Crystal record: BaCdAu2Zn (F222)

BaCdAu2Zn was derived from BaMgAu2Zn (I-4m2) by replacing Mg by Cd.

Method
We optimised the atoms and lattice with plane-wave r2SCAN, keeping the symmetry. For comparison we relaxed it with the hybrid HSE06, PBEsol and the machine-learned potential SevenNet-l3i5.

Computing times, on virtual CPUs of a shared AMD EPYC server
Method | k-points | One run
r2SCAN | 9×9×9 | 3 min on 1 CPU
PBEsol | 9×9×9 | 63 s on 1 CPU
r2SCAN+SOC | 9×9×9 | 3.2 min on 2 CPUs
HISS | 7×7×7 | 2.7 min on 6 CPUs
HSE06 | 7×7×7 | 1.9 min on 6 CPUs
SevenNet-l3i5 | n/a | under 1 s on 1 CPU
One run is the wall time to compute the 5-atom cell from scratch, at fixed geometry with those k-points, plus any analysis of its bands, orbitals and charges, which differs between methods.

To within 0.02 Å, the relaxed crystal has the higher symmetry I-4m2. In a test of crystals so near a higher symmetry, about one in twenty had stopped over 1 meV per atom short of its minimum. HSE06 tends to make a metal's bands too wide and its moments too large, so a GGA is often nearer to measurement. The density of states is a broadened average over interpolated bands, and can be 20% or more from the value at the Fermi level itself.

Structure
The crystal is orthorhombic (F222). Its primitive cell in fractional coordinates:
a, b, c = 6.855, 6.855, 4.485 Å; α, β, γ = 70.9°, 70.91°, 38.19°
Cd 0.25 0.25 0.25
Zn 0.75 0.75 0.75
Ba 0 0 0
Au 0.3826 0.3826 0.6174
Au 0.6174 0.6174 0.3826

Stability
At 0 K, r2SCAN finds no imaginary vibration at the zone centre.

Properties
Property | r2SCAN | HSE06 | PBEsol | SevenNet-l3i5
Formation energy (eV/atom) | −0.528 | −0.477 | −0.455 | −0.517
Volume per atom (Å³) | 24.45 | 24.97 | 23.57 | 25.42
Bulk modulus (GPa) | n/a | 54 | 64 | 47
Density of states at E_F (states/eV per atom) | 0.41 | 0.37 | 0.43 | n/a
Highest phonon at Γ (cm⁻¹) | 130 | 123 | 134 | 111

It has no band gap in r2SCAN. It has none in HISS or HSE06 either.